Relaxed structures: Hf2Ni2AlSb

In Hf2Ni2AlSb, a fraction x of the Sb atoms was replaced by As. Every composition used one cell of 12 atoms with 2 of these sites, and the atoms and the lattice relaxed.

Hf2Ni2AlSb (I-42d), relaxed in PBEsol:
{"group": "I-42d", "cell": {"a": 5.953, "c": 11.902}, "sites": [["Al", "4a", 0, 0, 0], ["Hf", "8c", 0, 0, 0.2441], ["Ni", "8d", 0.2469, 0.75, 0.125], ["Sb", "4b", 0, 0, 0.5]]}

Hf4Ni4Al2SbAs (I-4), relaxed in PBEsol:
{"group": "I-4", "cell": {"a": 5.885, "c": 11.794}, "sites": [["Al", "2a", 0, 0, 0], ["Al", "2c", 0, 0.5, 0.25], ["As", "2d", 0, 0.5, 0.75], ["Hf", "4e", 0, 0, 0.2446], ["Hf", "4f", 0, 0.5, 0.0038], ["Ni", "8g", 0.2457, 0.2512, 0.873], ["Sb", "2b", 0, 0, 0.5]]}

Hf4Ni4Al2SbAs (I-4), relaxed in r2SCAN:
{"group": "I-4", "cell": {"a": 5.914, "c": 11.859}, "sites": [["Al", "2a", 0, 0, 0], ["Al", "2c", 0, 0.5, 0.25], ["As", "2d", 0, 0.5, 0.75], ["Hf", "4e", 0, 0, 0.2441], ["Hf", "4f", 0, 0.5, 0.0042], ["Ni", "8g", 0.2461, 0.2505, 0.8732], ["Sb", "2b", 0, 0, 0.5]]}

Hf2Ni2AlAs (I-42d), relaxed in PBEsol:
{"group": "I-42d", "cell": {"a": 5.813, "c": 11.679}, "sites": [["Al", "4a", 0, 0, 0], ["As", "4b", 0, 0, 0.5], ["Hf", "8c", 0, 0, 0.2466], ["Ni", "8d", 0.2453, 0.75, 0.625]]}

Hf2Ni2AlAs (I-42d), relaxed in r2SCAN:
{"group": "I-42d", "cell": {"a": 5.84, "c": 11.743}, "sites": [["Al", "4a", 0, 0, 0], ["As", "4b", 0, 0, 0.5], ["Hf", "8c", 0, 0, 0.2462], ["Ni", "8d", 0.2463, 0.75, 0.625]]}
